Crystal record: MgSnSbBi (R3m)

MgSnSbBi was derived from ZnSnSbBi (R3m) by replacing Zn by Mg.

We optimised the atoms and lattice with plane-wave r2SCAN in our DFT code, keeping the symmetry. For comparison we relaxed it with PBEsol (our DFT code).

Computing times, on virtual CPUs of a shared AMD EPYC server
Method | k-points | One run
r2SCAN (our DFT code) | 9×9×9 | 81 s on 1 CPU
PBEsol (our DFT code) | 9×9×9 | 39 s on 1 CPU
MVS (VASP) | 9×9×9 | not given
MS2 (VASP) | 9×9×9 | not given
HISS+SOC (our DFT code) | 7×7×7 | 3.3 min on 16 CPUs
HSE06 (our DFT code) | 7×7×7 | 58 s on 6 CPUs
One run is the wall time to compute the 4-atom cell from scratch, at fixed geometry with those k-points, plus any analysis of its bands, orbitals and charges, which differs between methods.

For the thermal conductivity, force constants were fitted to randomly displaced supercells, with k-meshes of their own, for the phonons' Boltzmann equation with three-phonon, four-phonon and isotope scattering. The crystal is perfect, ordered and at its 0 K volume, and conduction and scattering by electrons are left out. With r2SCAN or PBEsol, half of about 90 measured crystals came within a fifth and nine in ten within a factor of 2, not counting the softest and most anharmonic, for which no value is given. Where a gap was too narrow for Born charges, long-range dipole forces are left out, which in tests changed a value by up to about 10%. A random alloy can conduct several times less than an ordered one, and tens of times less if its masses differ widely.

The crystal is trigonal (R3m). Its primitive cell in JSON:
{"lattice_angstrom": [[4.7035, 0.0, 0.0], [-2.3518, -4.0734, 0.0], [0.0, 2.7156, -7.5318]], "species": ["Mg", "Sn", "Sb", "Bi"], "fractional": [[0.0015, 0.003, 0.0045], [0.4875, 0.975, 0.4624], [0.8728, 0.7456, 0.6184], [0.3612, 0.7224, 0.0836]]}

Method | Formation energy (eV/atom) | Volume per atom (Å³) | Mean lattice thermal conductivity at 300 K (W/(m K)) | Bulk modulus (GPa)
r2SCAN | −0.058 | 36.08 | 2.55 | n/a
PBEsol | 0.032 | 35.55 | n/a | 33

It has no band gap in r2SCAN. It has none in HISS+SOC or HSE06 either. With a new fit of force constants to other supercells, with denser k-meshes, and a denser mesh of phonons, r2SCAN gives a mean lattice thermal conductivity at 300 K of 2.07 W/(m K).

At 0 K, r2SCAN finds no imaginary vibration at the zone centre, though PBEsol finds a vibration that is very soft or unstable.